Relaxed structures from a DFT study of interstitial P in BN (F-43m)

They can include metastable forms and reference structures, such as a clean host or a free molecule. Learned potentials proposed many of the starting structures, and made any amorphous part.

A periodic cell (B64N64P, charge +2, net moment 1 μB), relaxed in DD-RSH-CAM:
129
Lattice="-7.2194 0 7.2194 0 7.2194 7.2194 -7.2194 7.2194 0" pbc="T T T"
B -3.615 1.845 1.83
B -0.007 1.811 1.814
B -5.406 3.629 1.814
B -5.396 7.203 1.816
B -7.199 5.397 1.921
B -9.069 7.316 1.977
N -2.698 2.729 2.716
N -4.503 4.529 2.708
N -6.296 6.323 2.739
N -8.114 8.169 2.763
B -5.395 1.836 3.61
B -7.202 3.619 3.63
B -3.603 3.625 3.606
B -5.395 5.42 3.63
B -7.203 7.235 3.647
B -10.828 7.251 3.644
B -9.013 9.051 3.632
B -9.02 5.428 3.654
N -4.496 2.73 4.517
N -6.3 4.524 4.526
N -2.691 4.522 4.502
N -8.108 6.331 4.531
N -4.492 6.321 4.521
N -9.914 8.148 4.53
N -6.291 8.127 4.524
N -8.098 9.917 4.488
B -3.588 1.833 5.422
B -7.182 1.868 5.386
B -9.009 3.627 5.426
B -5.399 3.623 5.42
B -1.778 3.577 5.354
B -10.803 5.426 5.422
B -7.203 5.427 5.43
B -3.626 5.391 5.402
B -9.01 7.239 5.43
B -5.397 7.224 5.429
B -12.551 7.256 5.379
B -7.198 9.026 5.418
N -7.981 11.64 6.11
N -6.302 2.72 6.318
N -8.106 4.522 6.324
N -4.497 4.521 6.327
N -9.91 6.329 6.322
N -6.298 6.329 6.327
N -2.719 6.324 6.307
N -11.705 8.141 6.316
N -8.104 8.14 6.322
N -4.487 8.129 6.331
N -6.284 9.929 6.314
N -9.899 9.957 6.318
B -1.303 5.71 6.365
P -0.164 7.011 7.096
B -5.403 1.806 7.206
B -9.046 1.87 7.248
B -10.812 3.622 7.229
B -7.205 3.626 7.225
B -12.557 5.393 7.227
B -9.007 5.428 7.226
B -5.407 5.428 7.229
B -10.803 7.232 7.223
B -7.204 7.236 7.225
B -9.006 9.043 7.22
B -5.4 9.039 7.229
B -10.829 10.829 7.223
B -7.185 10.833 7.2
B -3.626 7.271 7.277
B -9.253 12.802 7.716
N -8.113 2.719 8.126
N -9.911 4.523 8.124
N -6.3 4.521 8.123
N -11.71 6.32 8.122
N -8.104 6.331 8.122
N -4.505 6.336 8.143
N -13.553 8.083 8.104
N -9.908 8.136 8.12
N -6.304 8.144 8.124
N -11.727 9.92 8.117
N -8.112 9.963 8.112
N -4.506 9.951 8.128
N -6.327 11.774 8.114
N -2.701 8.154 8.156
N -9.989 11.711 8.225
N -8.21 13.586 8.441
B -9.015 3.627 9.03
B -10.809 5.421 9.027
B -7.202 5.429 9.019
B -9.005 7.233 9.017
B -5.409 7.25 9.034
B -10.816 9.023 9.021
B -7.201 9.052 9.02
B -12.625 10.827 9.019
B -9.01 10.818 9.066
B -10.877 12.651 9.104
N -8.101 4.518 9.918
N -9.91 6.326 9.919
N -6.294 6.334 9.919
N -11.723 8.118 9.918
N -8.101 8.145 9.916
N -4.504 8.149 9.938
N -13.52 9.912 9.906
N -9.914 9.924 9.935
N -6.305 9.952 9.929
N -11.73 11.731 9.94
N -8.115 11.726 9.97
N -9.953 13.565 9.995
B -9.012 5.417 10.798
B -10.822 7.216 10.816
B -7.182 7.253 10.797
B -12.618 9.018 10.828
B -9.004 9.041 10.816
B -14.415 10.813 10.795
B -10.812 10.83 10.84
B -12.597 12.644 10.806
N -8.084 6.331 11.678
N -9.925 8.135 11.706
N -6.294 8.145 11.729
N -11.707 9.919 11.73
N -8.108 9.944 11.73
N -13.458 11.705 11.653
N -9.914 11.736 11.745
N -11.703 13.551 11.725
B -14.285 12.577 12.489
B -9.015 7.3 12.551
B -10.818 9.034 12.64
B -12.592 10.815 12.625
N -13.379 13.488 13.444
N -8.165 8.226 13.474
N -9.921 9.942 13.542
N -11.7 11.724 13.535

A periodic cell (B64N64P, charge +1), relaxed in DD-RSH-CAM:
129
Lattice="-7.2194 0 7.2194 0 7.2194 7.2194 -7.2194 7.2194 0" pbc="T T T"
B -3.597 1.82 1.809
B -0.005 1.811 1.81
B -5.398 3.619 1.809
B -5.404 7.212 1.81
B -7.145 5.387 1.987
B -9.049 7.291 1.987
N -2.693 2.719 2.701
N -4.498 4.524 2.7
N -6.263 6.323 2.768
N -8.113 8.173 2.769
B -5.389 1.827 3.608
B -3.594 3.623 3.595
B -5.381 5.425 3.632
B -9.01 9.055 3.632
B -7.188 3.605 3.651
B -9.015 5.422 3.669
B -10.831 7.248 3.651
B -7.195 7.24 3.652
N -4.489 2.727 4.514
N -6.285 4.521 4.535
N -2.693 4.523 4.473
N -8.104 6.332 4.536
N -4.508 6.331 4.487
N -6.296 8.139 4.523
N -9.915 8.151 4.534
N -8.104 9.927 4.487
B -5.359 0.031 5.39
B -3.589 1.836 5.427
B -7.185 1.856 5.39
B -9.007 3.623 5.426
B -5.379 3.627 5.427
B -1.777 3.605 5.354
B -10.813 5.429 5.426
B -7.194 5.427 5.432
B -3.611 5.439 5.355
B -9.009 7.242 5.432
B -5.395 7.232 5.415
B -7.204 9.04 5.415
N -2.753 6.419 6.107
N -8.014 11.681 6.104
N -6.295 2.721 6.318
N -8.103 4.523 6.321
N -4.47 4.538 6.322
N -9.912 6.332 6.322
N -6.291 6.332 6.322
N -11.715 8.141 6.318
N -8.104 8.145 6.322
N -4.494 8.14 6.312
N -6.296 9.942 6.311
N -9.898 9.966 6.323
B -1.516 5.696 6.548
P -0.241 6.976 7.1
B -5.412 1.804 7.214
B -9.037 1.854 7.226
B -10.815 3.62 7.222
B -7.2 3.624 7.221
B -12.581 5.399 7.225
B -9.006 5.429 7.221
B -5.384 5.428 7.22
B -10.811 7.236 7.22
B -7.198 7.238 7.219
B -3.583 7.228 7.187
B -5.396 9.04 7.214
B -9.008 9.051 7.22
B -10.809 10.847 7.236
B -7.207 10.852 7.186
B -9.037 12.618 7.946
N -8.111 2.717 8.116
N -9.912 4.524 8.116
N -6.294 4.524 8.115
N -11.718 6.324 8.116
N -8.102 6.334 8.114
N -4.474 6.324 8.121
N -13.565 8.089 8.11
N -9.912 8.141 8.114
N -6.294 8.142 8.114
N -2.672 8.115 8.128
N -11.727 9.928 8.117
N -4.497 9.939 8.12
N -8.113 9.962 8.12
N -6.321 11.765 8.127
N -9.984 11.673 8.326
N -8.117 13.539 8.576
B -9.012 3.623 9.019
B -5.407 3.614 9.02
B -10.812 5.424 9.019
B -7.197 5.43 9.01
B -9.006 7.239 9.01
B -5.388 7.242 9.016
B -10.821 9.029 9.019
B -7.194 9.048 9.015
B -9.005 10.783 9.117
B -10.873 12.65 9.118
N -8.102 4.521 9.903
N -9.914 6.334 9.903
N -6.287 6.336 9.903
N -11.732 8.13 9.906
N -8.099 8.149 9.903
N -4.492 8.14 9.93
N -13.524 9.922 9.905
N -6.295 9.943 9.93
N -9.917 9.914 9.95
N -11.741 11.738 9.95
N -8.094 11.703 10.011
N -9.953 13.562 10.011
B -7.2 3.607 10.795
B -9.008 5.428 10.787
B -5.394 5.427 10.813
B -10.829 7.235 10.796
B -7.189 7.246 10.787
B -12.624 9.03 10.822
B -9.008 9.041 10.813
B -10.821 10.834 10.845
N -8.088 6.347 11.649
N -6.293 8.142 11.723
N -9.931 8.173 11.66
N -11.721 9.933 11.727
N -8.102 9.939 11.734
N -13.482 11.724 11.66
N -11.716 13.553 11.734
N -9.918 11.737 11.752
B -7.145 5.372 12.496
B -9.064 7.289 12.497
B -10.822 9.041 12.62
B -12.613 10.833 12.62
N -8.169 8.227 13.453
N -9.924 9.943 13.535
N -11.711 11.731 13.535
N -13.428 13.487 13.453

A periodic cell (B64N64P, charge -1), relaxed in DD-RSH-CAM:
129
Lattice="-7.2194 0 7.2194 0 7.2194 7.2194 -7.2194 7.2194 0" pbc="T T T"
B -7.207 7.206 0.013
N -2.198 2.487 0.71
B -3.341 1.924 1.64
B -5.367 3.592 1.797
B -7.194 5.394 1.799
B -7.092 8.881 1.936
B -1.831 3.896 2.091
N -4.497 4.517 2.716
N -6.308 6.303 2.705
N -8.129 8.077 2.729
N -2.687 2.791 2.838
B -3.606 0.009 3.604
B -5.37 1.788 3.598
B -7.193 3.597 3.595
B -5.407 5.404 3.606
B -7.231 7.194 3.618
B -9.014 9.044 3.64
B -5.408 9.026 3.618
B -3.607 3.62 3.659
N -4.497 2.708 4.522
N -6.308 4.506 4.503
N -2.698 4.532 4.545
N -8.12 6.309 4.506
N -4.513 6.306 4.506
N -9.91 8.124 4.524
N -6.323 8.11 4.505
N -8.094 9.935 4.536
B -7.207 1.809 5.409
B -5.387 3.599 5.396
B -10.819 5.405 5.428
B -7.23 5.419 5.393
B -3.606 5.4 5.415
B -12.616 7.219 5.423
B -9.014 7.22 5.419
B -5.428 7.204 5.406
B -1.802 7.205 5.409
B -10.813 9.024 5.418
B -7.197 9.025 5.426
B -9.007 10.835 5.431
N -6.271 2.715 6.278
N -8.129 4.532 6.272
N -4.508 4.503 6.317
N -9.909 6.326 6.322
N -6.323 6.306 6.311
N -2.712 6.27 6.291
N -11.713 8.123 6.323
N -8.104 8.123 6.322
N -4.536 8.085 6.285
N -9.911 9.925 6.325
N -6.29 9.922 6.323
N -8.099 11.725 6.326
B -2.114 8.754 6.955
B -7.099 3.732 7.077
B -12.592 5.397 7.218
B -9.011 5.442 7.244
B -5.41 5.413 7.229
B -3.677 7.091 7.195
B -10.813 7.218 7.226
B -7.196 7.224 7.228
B -12.616 9.02 7.222
B -9.005 9.023 7.225
B -5.379 9.015 7.221
B -10.82 10.825 7.22
B -7.187 10.822 7.226
B -9.013 12.614 7.215
B -10.637 3.498 7.289
N -2.798 7.832 8.045
N -6.277 4.551 8.13
N -11.717 6.323 8.13
N -8.093 6.336 8.135
N -4.545 6.266 8.12
N -13.489 8.08 8.134
N -9.911 8.124 8.126
N -6.29 8.122 8.124
N -11.723 9.924 8.125
N -8.1 9.922 8.123
N -4.478 9.917 8.108
N -9.918 11.72 8.121
N -6.284 11.718 8.122
N -8.098 13.503 8.116
N -9.909 4.641 8.199
P -8.006 2.889 8.31
B -10.825 5.457 9.041
B -12.608 7.196 9.022
B -9.006 7.229 9.038
B -5.377 7.235 9.048
B -10.82 9.018 9.028
B -7.186 9.022 9.025
B -12.612 10.832 9.036
B -9.008 10.821 9.024
B -10.831 12.62 9.027
B -9.042 14.368 8.993
B -7.191 5.468 9.069
N -6.29 6.339 9.949
N -11.726 8.116 9.924
N -8.098 8.125 9.927
N -9.917 9.921 9.921
N -6.284 9.919 9.918
N -11.724 11.728 9.93
N -8.104 11.72 9.919
N -9.923 13.508 9.928
N -9.916 6.345 9.952
N -4.493 8.101 9.952
N -13.49 9.929 9.976
N -8.078 4.673 10.092
B -10.825 7.212 10.823
B -9.011 9.013 10.817
B -10.83 10.825 10.822
B -9.024 12.624 10.822
B -9.007 5.495 10.918
B -7.193 7.238 10.851
B -14.41 10.865 10.891
B -12.611 12.647 10.851
N -9.93 8.092 11.692
N -6.3 8.128 11.744
N -11.762 9.918 11.69
N -8.097 9.917 11.704
N -9.922 11.73 11.707
N -11.709 13.537 11.745
N -8.102 6.358 11.779
N -13.506 11.746 11.763
B -10.891 8.995 12.516
B -9.039 10.793 12.568
B -12.598 10.838 12.657
B -14.413 12.646 12.662
N -10.015 9.855 13.258
N -8.114 8.111 13.53
N -11.697 11.738 13.535
N -13.516 13.539 13.55

A periodic cell (B64N64P, net moment 1 μB), relaxed in DD-RSH-CAM:
129
Lattice="-7.2194 0 7.2194 0 7.2194 7.2194 -7.2194 7.2194 0" pbc="T T T"
B -3.594 1.815 1.804
B -5.4 3.624 1.805
B -5.41 7.214 1.813
B -7.222 9.027 1.815
B -7.155 5.399 1.972
B -9.039 7.283 1.975
N -2.693 2.719 2.698
N -4.497 4.524 2.7
N -6.255 6.322 2.778
N -8.115 8.181 2.778
B -5.391 1.826 3.606
B -7.194 3.611 3.65
B -3.594 3.622 3.593
B -5.38 5.428 3.635
B -10.825 7.242 3.649
B -9.009 9.055 3.634
B -9.01 5.424 3.667
B -7.194 7.242 3.651
N -4.491 2.726 4.512
N -6.284 4.52 4.537
N -2.695 4.523 4.463
N -8.1 6.335 4.54
N -4.507 6.331 4.487
N -6.295 8.14 4.525
N -9.916 8.151 4.536
N -8.105 9.926 4.486
B -1.776 3.61 5.346
B -3.588 1.84 5.429
B -7.189 1.851 5.396
B -9.008 3.621 5.425
B -5.377 3.628 5.43
B -10.814 5.427 5.425
B -7.191 5.428 5.431
B -3.606 5.439 5.351
B -12.584 7.247 5.395
B -9.007 7.245 5.432
B -5.39 7.234 5.416
B -7.201 9.046 5.416
N -2.745 6.412 6.084
N -8.021 11.688 6.072
N -6.296 2.719 6.32
N -8.104 4.524 6.322
N -4.469 4.538 6.322
N -9.912 6.333 6.322
N -6.29 6.333 6.321
N -11.714 8.14 6.318
N -8.102 8.146 6.321
N -4.486 8.136 6.312
N -6.298 9.948 6.313
N -9.896 9.967 6.322
B -1.525 5.683 6.569
P -0.255 6.957 7.118
B -9.032 1.847 7.226
B -10.817 3.62 7.219
B -7.198 3.624 7.222
B -12.588 5.403 7.228
B -9.007 5.43 7.222
B -5.38 5.428 7.221
B -10.812 7.238 7.223
B -7.195 7.24 7.219
B -3.557 7.203 7.192
B -12.629 9.024 7.222
B -5.394 9.041 7.208
B -9.006 9.056 7.221
B -7.236 10.882 7.192
B -10.804 10.852 7.254
B -9.01 12.593 7.972
N -8.109 2.717 8.117
N -9.912 4.523 8.115
N -6.293 4.523 8.117
N -11.718 6.327 8.118
N -8.101 6.335 8.113
N -4.472 6.32 8.115
N -13.558 8.099 8.115
N -9.913 8.143 8.116
N -6.292 8.145 8.112
N -2.668 8.118 8.126
N -11.729 9.926 8.124
N -4.496 9.94 8.118
N -8.116 9.962 8.116
N -6.317 11.767 8.126
N -10.015 11.646 8.336
N -8.095 13.568 8.583
B -9.009 3.621 9.018
B -10.813 5.426 9.018
B -7.194 5.431 9.01
B -9.006 7.242 9.01
B -5.382 7.237 9.009
B -10.82 9.033 9.028
B -7.2 9.053 9.009
B -12.621 10.835 9.027
B -9.019 10.802 9.092
B -10.857 12.634 9.094
N -8.1 4.52 9.901
N -9.915 6.335 9.902
N -6.284 6.337 9.902
N -11.733 8.129 9.909
N -4.492 8.139 9.928
N -8.1 8.152 9.903
N -13.524 9.924 9.909
N -6.298 9.945 9.928
N -9.915 9.912 9.959
N -11.742 11.74 9.959
N -8.093 11.71 10.017
N -9.946 13.561 10.015
B -7.197 3.606 10.799
B -9.005 5.43 10.785
B -5.39 5.424 10.815
B -10.829 7.238 10.799
B -7.191 7.245 10.784
B -12.623 9.031 10.826
B -9.012 9.045 10.816
B -10.82 10.834 10.847
N -8.087 6.349 11.642
N -6.295 8.141 11.724
N -9.928 8.172 11.661
N -11.722 9.933 11.731
N -8.101 9.938 11.737
N -13.479 11.726 11.659
N -11.716 13.554 11.737
N -9.916 11.739 11.754
B -7.154 5.371 12.489
B -9.063 7.281 12.494
B -10.821 9.04 12.622
B -12.615 10.833 12.623
N -8.163 8.216 13.461
N -9.921 9.943 13.538
N -11.714 11.734 13.538
N -13.436 13.489 13.457

A periodic cell (B64N64P, charge -3), relaxed in DD-RSH-CAM:
129
Lattice="-7.2194 0 7.2194 0 7.2194 7.2194 -7.2194 7.2194 0" pbc="T T T"
B -3.576 3.58 0.137
B -5.354 5.416 0.095
B -7.215 7.226 0.055
B -5.42 3.614 1.816
B -1.815 3.607 1.81
B -5.405 7.227 1.828
B -7.232 8.98 1.783
N -2.719 2.702 2.707
N -4.507 4.519 2.725
N -6.323 6.316 2.725
N -8.147 8.095 2.705
B -0.156 3.452 3.468
B -3.617 0.148 3.614
B -5.433 1.828 3.609
B -7.236 3.615 3.623
B -3.6 3.613 3.619
B -5.415 5.418 3.62
B -7.241 7.21 3.618
B -9.041 9.017 3.622
B -5.428 9.004 3.594
N -4.512 2.723 4.521
N -6.324 4.518 4.523
N -2.691 4.517 4.519
N -8.142 6.314 4.528
N -4.509 6.319 4.52
N -6.332 8.109 4.51
N -9.888 8.186 4.517
N -8.176 9.874 4.49
B -5.418 3.612 5.424
B -7.237 5.415 5.427
B -3.591 5.415 5.419
B -9.048 7.231 5.429
B -5.421 7.226 5.417
B -7.233 9.032 5.411
B -3.626 9.037 5.419
B -10.811 9.056 5.442
B -8.993 10.843 5.433
B -5.418 0.24 5.482
B -10.691 5.191 5.72
N -6.328 2.72 6.327
N -8.128 4.511 6.328
N -4.51 4.515 6.317
N -6.325 6.32 6.317
N -2.693 6.31 6.313
N -8.129 8.127 6.323
N -4.519 8.124 6.314
N -9.916 9.945 6.329
N -6.338 9.941 6.288
N -8.124 11.701 6.347
N -9.899 6.339 6.37
N -11.717 8.229 6.402
B -7.236 3.604 7.218
B -5.423 5.411 7.217
B -10.827 7.24 7.249
B -7.228 7.234 7.223
B -3.607 7.215 7.218
B -9.017 9.038 7.233
B -1.813 9.003 7.218
B -5.421 9.06 7.202
B -10.819 10.83 7.227
B -7.216 10.853 7.198
B -8.992 12.607 7.208
B -9.024 5.425 7.252
B -12.631 9.047 7.254
N -8.136 2.685 8.114
N -6.335 4.498 8.093
N -8.125 6.325 8.118
N -4.519 6.314 8.109
N -13.542 8.125 8.145
N -9.914 8.134 8.141
N -6.323 8.138 8.108
N -2.717 8.107 8.127
N -11.731 9.912 8.111
N -8.116 9.929 8.135
N -9.927 11.731 8.126
N -8.138 13.528 8.148
N -9.872 4.502 8.196
N -11.706 6.355 8.196
N -4.516 9.905 8.162
N -6.321 11.738 8.157
B -5.426 3.55 8.965
B -7.249 5.413 8.994
B -3.636 5.391 9.022
B -9.013 7.229 9.039
B -5.419 7.223 9.015
B -10.823 9.023 9.034
B -7.223 9.035 9.026
B -3.635 9.029 9.02
B -9.028 10.828 9.031
B -7.23 12.628 9.039
B -9.057 14.406 9.046
B -10.799 5.424 9.059
N -6.353 6.304 9.849
N -13.574 9.839 9.85
N -11.75 11.627 9.789
N -8.173 4.483 9.873
N -11.727 8.116 9.934
N -8.112 8.132 9.926
N -4.524 8.184 9.871
N -9.923 9.919 9.93
N -6.33 9.949 9.936
N -8.14 11.733 9.947
N -9.905 6.325 9.954
N -9.979 13.521 9.963
B -5.671 5.102 10.54
B -8.983 5.409 10.843
B -10.814 7.224 10.843
B -7.198 7.214 10.838
B -9.022 9.022 10.834
B -10.857 10.813 10.834
B -9.067 12.623 10.871
N -13.774 11.456 11.433
N -8.066 6.324 11.712
N -9.917 8.119 11.739
N -6.382 8.214 11.749
N -11.75 9.888 11.687
N -8.132 9.93 11.744
N -11.746 14.159 11.748
N -9.895 11.665 11.773
P -12.187 12.66 12.053
B -12.812 10.826 12.385
B -14.037 12.715 12.465
B -8.98 7.197 12.633
B -7.252 9.047 12.64
B -9.027 10.803 12.65
N -8.123 8.117 13.551
N -9.925 9.901 13.56
N -13.504 13.647 13.674
N -11.558 11.727 13.909

A periodic cell (B64N64P, net moment 1 μB), relaxed in DD-RSH-CAM:
129
Lattice="-7.2194 0 7.2194 0 7.2194 7.2194 -7.2194 7.2194 0" pbc="T T T"
B -3.592 1.802 1.807
B -5.398 3.605 1.821
B -7.196 5.413 1.809
B -9.001 7.217 1.798
N -2.693 2.706 2.705
N -4.504 4.509 2.702
N -6.302 6.326 2.705
N -8.103 8.124 2.702
B -7.204 3.607 3.603
B -3.631 3.603 3.595
B -8.995 5.417 3.601
B -5.408 5.415 3.605
B -10.786 7.229 3.599
B -7.201 7.224 3.606
B -9.003 9.031 3.608
N -4.518 2.696 4.503
N -6.307 4.512 4.507
N -2.772 4.502 4.475
N -8.099 6.321 4.507
N -4.52 6.325 4.503
N -9.9 8.129 4.505
N -6.303 8.125 4.504
N -8.11 9.946 4.524
B -7.204 1.798 5.414
B -8.994 3.604 5.416
B -5.411 3.604 5.411
B -1.938 3.556 5.41
B -10.764 5.417 5.414
B -7.203 5.417 5.413
B -3.647 5.419 5.409
B -0.896 5.529 5.43
B -8.995 7.23 5.412
B -5.409 7.226 5.415
B -12.52 7.281 5.416
B -10.82 9.021 5.414
B -7.2 9.024 5.416
P -6.604 12.332 5.751
N -6.305 2.702 6.316
N -8.1 4.511 6.317
N -4.521 4.51 6.317
N -9.888 6.324 6.319
N -6.307 6.321 6.316
N -2.777 6.349 6.324
N -8.102 8.129 6.314
N -4.505 8.128 6.319
N -11.674 8.154 6.315
N -9.976 9.883 6.312
N -6.254 9.884 6.286
N -8.529 11.662 6.359
B -7.087 10.977 7.074
B -8.999 1.796 7.224
B -10.774 3.591 7.239
B -7.203 3.607 7.223
B -3.624 3.603 7.227
B -8.995 5.414 7.226
B -5.412 5.419 7.225
B -14.412 7.221 7.22
B -10.776 7.239 7.229
B -7.205 7.227 7.222
B -3.631 7.233 7.227
B -12.614 9.029 7.221
B -9.001 9.045 7.22
B -5.4 9.013 7.225
B -12.471 5.442 7.341
B -1.927 5.408 7.264
N -8.1 2.703 8.125
N -9.892 4.507 8.133
N -6.306 4.512 8.126
N -8.103 6.321 8.125
N -4.518 6.324 8.132
N -13.517 8.127 8.128
N -9.899 8.134 8.12
N -6.307 8.125 8.125
N -2.692 8.119 8.12
N -11.728 9.924 8.126
N -8.109 9.943 8.106
N -4.489 9.923 8.124
N -8.105 13.517 8.102
N -11.642 6.336 8.171
N -9.974 11.734 8.164
N -6.248 11.761 8.171
B -9.001 3.604 9.034
B -10.802 5.417 9.037
B -7.205 5.416 9.032
B -12.609 7.228 9.037
B -9.013 7.229 9.018
B -5.412 7.225 9.033
B -14.417 9.022 9.026
B -10.808 9.03 9.022
B -7.221 9.047 9.004
B -12.616 10.83 9.022
B -9.001 10.829 9.007
B -10.821 12.635 9.03
N -8.106 4.524 9.939
N -9.952 6.322 9.89
N -6.306 6.307 9.943
N -11.72 8.129 9.921
N -8.11 8.134 9.915
N -4.496 8.12 9.926
N -13.518 9.922 9.922
N -9.9 9.93 9.916
N -6.306 9.922 9.924
N -11.682 11.734 9.901
N -8.101 11.733 9.919
N -9.9 13.541 9.918
B -9.1 5.43 10.764
B -10.835 7.229 10.822
B -7.24 7.22 10.826
B -12.61 9.015 10.824
B -9.013 9.032 10.821
B -5.412 9.015 10.825
B -14.417 10.823 10.823
B -10.78 10.823 10.813
B -12.533 12.637 10.774
N -8.353 6.439 11.588
N -13.273 11.617 11.603
N -6.305 8.101 11.742
N -9.953 8.158 11.726
N -11.652 9.885 11.714
N -8.103 9.922 11.727
N -9.888 11.729 11.724
N -11.67 13.546 11.72
B -9.093 7.281 12.618
B -10.804 9.016 12.634
B -12.486 10.716 12.61
N -8.103 8.109 13.52
N -9.893 9.915 13.54
N -11.636 11.719 13.549
N -13.231 13.679 13.663
